Computed properties of LuAgTa4O12 (P-1)

This crystal was modelled from LuAgV4O12 (P-1; itself made from CaV2O6 by substitution) by replacing V by Ta.

Method
PBEsol: plane-wave DFT, gave the structure
HSE06+D3(BJ)-ATM: hybrid DFT, at the PBEsol geometry

Computing times, on virtual CPUs of a shared Intel Xeon (Granite Rapids) server
Method | k-points | One run
PBEsol | 7×5×5 | 4.1 min on 2 CPUs
r2SCAN | 7×5×5 | 5.3 min on 2 CPUs
HSE06+D3(BJ)-ATM | 4×3×3 | 3.2 min on 6 CPUs
One run is the wall time to compute the 18-atom cell from scratch, at fixed geometry with those k-points, plus any analysis of its bands, orbitals and charges, which differs between methods.

An atom moved by 1.0 Å as the cell relaxed, so its bonds may not be those that it was built with. The cell's proportions changed by 37% as it relaxed. The HSE06+D3(BJ)-ATM k-mesh misses a band edge, which was reached by a step of 0.15 eV along the PBEsol bands.

Structure
The crystal is triclinic (P-1). Its primitive cell in POSCAR format:
LuAgTa4O12
1.0
1.4724 -5.1174 0.2241
6.9717 -0.926 -0.3879
-0.0049 -2.5047 7.201
O Ta Ag Lu
12 4 1 1
Direct
0.4088 0.4204 0.6477
0.6255 0.5425 0.8448
0.6665 0.1149 0.869
0.0265 0.3089 0.9945
0.3323 0.8768 0.7053
0.9721 0.6894 0.511
0.3745 0.4575 0.1552
0.5912 0.5796 0.3523
0.6677 0.1232 0.2947
0.0279 0.3106 0.489
0.3335 0.8851 0.131
0.9735 0.6911 0.0055
0.3599 0.3703 0.9117
0.6501 0.6229 0.5903
0.3499 0.3771 0.4097
0.6401 0.6297 0.0883
0 0 0.5
0 0 0

Properties
Property | PBEsol | HSE06+D3(BJ)-ATM
Band gap (eV) | 2.41 | 3.93
Formation energy (eV/atom) | −2.747 | n/a
Volume per atom (Å³) | 13.43 | n/a

In PBEsol the gap is indirect; the valence edge is mainly Ag d and O p; the conduction edge is mainly Ta d.

Stability
At 0 K, the machine-learned potential PET-MAD-S 1.6 finds no imaginary vibration in a supercell of 36 atoms.